CrTa3NbC5 (R3m)

This crystal was derived from TiTa3NbC5 (R3m; itself made from TaC by substitution) by replacing Ti by Cr.

The geometry is from PBE (VASP, 520 eV cutoff) under symmetry constraints. Values from the machine-learned potential SevenNet-l3i5 follow a separate relaxation.

Computing times, on virtual CPUs of a shared server
Method | k-points | One run
PBE (VASP) | 12×12×12 | 5.9 min on 16 CPUs
SevenNet-l3i5 | n/a | under 1 s on 1 CPU
One run is the wall time to compute the 10-atom cell from scratch, at fixed geometry with those k-points, plus any analysis of its bands, orbitals and charges, which differs between methods.

The density of states is a broadened average over interpolated bands, and can be 20% or more from the value at the Fermi level itself. The formation energy's elemental references include diamond-cubic C. The spins were started parallel, and another order may lie lower.

The crystal is trigonal (R3m). Its primitive cell in POSCAR format:
CrTa3NbC5
1.0
1.5758 2.7294 0
-1.5758 2.7294 0
0 -1.8196 12.5257
C Cr Nb Ta
5 1 1 3
Direct
0.3022 0.3022 0.9065
0.9001 0.9001 0.7002
0.4975 0.4975 0.4924
0.0963 0.0963 0.289
0.7043 0.7043 0.113
0.3995 0.3995 0.1986
0.0045 0.0045 0.0134
0.6007 0.6007 0.8021
0.1993 0.1993 0.598
0.7955 0.7955 0.3866

Property | Method and value
Formation energy (eV/atom) | PBE gives −0.475, SevenNet-l3i5 gives −0.441
Spin moment per atom (μB) | PBE gives 0.18
Volume per atom (Å³) | PBE gives 10.77, SevenNet-l3i5 gives 10.80
Bulk modulus (GPa) | SevenNet-l3i5 gives 277
Density of states at E_F (states/eV per atom) | PBE gives 0.35

It has no band gap in PBE, and the states at the Fermi level are mainly Ta d and Cr d.

At 0 K, SevenNet-l3i5 finds no imaginary vibration in a supercell of 40 atoms.